Cd6STeSe4 (C2/m)

This crystal was derived from Mg6SSe5 (C2/m) by replacing 20% of the Se by Te in an ordered pattern, then replacing Mg by Cd.

How was it computed?
VASP relaxed the cell in r2SCAN, with PBE PAW potentials (S, Se, Cd, Te), a 450 eV cutoff, Gaussian smearing of 0.1 eV. That geometry also served for optPBE-vdW (VASP). A copy was also relaxed with PBEsol (VASP) and the machine-learned potential PET-MAD-S 1.6.

Computing times, on virtual CPUs of a shared Intel Xeon server
Method | k-points | One run
r2SCAN (VASP) | 6×6×5 | not given
r2SCAN (GPAW) | 6×6×5 | 8.4 min on 8 CPUs
PBEsol (VASP) | 6×6×5 | not given
optPBE-vdW (VASP) | 6×6×5 | not given
revTPSS (VASP) | 6×6×5 | not given
PET-MAD-S 1.6 | n/a | under 1 s on 1 CPU
One run is the wall time to compute the 12-atom cell from scratch, at fixed geometry with those k-points, plus any analysis of its bands, orbitals and charges, which differs between methods.

A machine-learned potential finds that this structure, once disturbed, distorts and gains at least 6 meV per atom. The formation energy's elemental references include the S8 molecule. optPBE-vdW is a nonlocal van der Waals functional whose exchange was fitted to molecular dimers. The density of states is a broadened average over interpolated bands, and can be 20% or more from the value at the Fermi level itself.

Where are the atoms?
Monoclinic, C2/m (No. 12), with a = 7.017 Å, b = 12.152 Å, c = 6.997 Å, β = 109.3°
Cd 4i (0.729, 0, 0.256), 8j (0.264, 0.1693, 0.259)
S 2d (0, 1/2, 1/2)
Te 2a (0, 0, 0)
Se 4g (0, 0.3340, 0), 4h (0, 0.1671, 1/2)

What is known of its stability?
At 0 K, PET-MAD-S 1.6 finds no imaginary vibration in a supercell of 24 atoms.

What does the calculation predict?
Property | Method and value
Formation energy (eV/atom) | r2SCAN gives −0.597, PBEsol gives −0.427, PET-MAD-S 1.6 gives −0.617
Volume per atom (Å³) | r2SCAN gives 23.46, PBEsol gives 22.72, PET-MAD-S 1.6 gives 23.36
Bulk modulus (GPa) | PET-MAD-S 1.6 gives 62
Density of states within 0.4 eV of E_F (states/eV per atom) | r2SCAN gives 0.27, PBEsol gives 0.34, optPBE-vdW gives 0.35

It has no band gap in r2SCAN, and the states at the Fermi level are mainly Se p and Te p.